Relaxed structures: Ge2Ti2Te5

A uniaxial stress strained Ge2Ti2Te5 along [11-20]. Positive strain is tensile. Indices refer to the conventional cell of the ordered crystal (P-3m1). The atoms and the rest of the lattice relaxed, so that the only stress is the imposed one.

Ge2Ti2Te5 (P-3m1), +2% uniaxial strain along [11-20], relaxed in rev-vdW-DF2 (VASP):
{"group": "C2/m", "cell": {"a": 6.576, "b": 3.879, "c": 18.384, "beta": 90.72}, "sites": [["Ge", "4i", 0.1672, 0.5, 0.1035], ["Te", "2a", 0, 0, 0], ["Te", "4i", 0.1653, 0.5, 0.4165], ["Te", "4i", 0.1703, 0.5, 0.7683], ["Ti", "4i", 0.0023, 0, 0.673]]}

Ge2Ti2Te5 (P-3m1), +3% uniaxial strain along [11-20], relaxed in rev-vdW-DF2 (VASP):
{"group": "C2/m", "cell": {"a": 6.575, "b": 3.917, "c": 18.275, "beta": 91.11}, "sites": [["Ge", "4i", 0.1675, 0.5, 0.1036], ["Te", "2a", 0, 0, 0], ["Te", "4i", 0.1645, 0.5, 0.4159], ["Te", "4i", 0.1726, 0.5, 0.7693], ["Ti", "4i", 0.0038, 0, 0.6735]]}

Ge2Ti2Te5 (P-3m1), +3% uniaxial strain along [11-20], other dimensions held, relaxed in rev-vdW-DF2 (VASP):
{"group": "C2/m", "cell": {"a": 6.586, "b": 3.917, "c": 18.572, "beta": 90.0}, "sites": [["Ge", "4i", 0.1641, 0.5, 0.1027], ["Te", "2a", 0, 0, 0], ["Te", "4i", 0.1612, 0.5, 0.4146], ["Te", "4i", 0.1679, 0.5, 0.7679], ["Ti", "4i", 0.0029, 0, 0.6738]]}
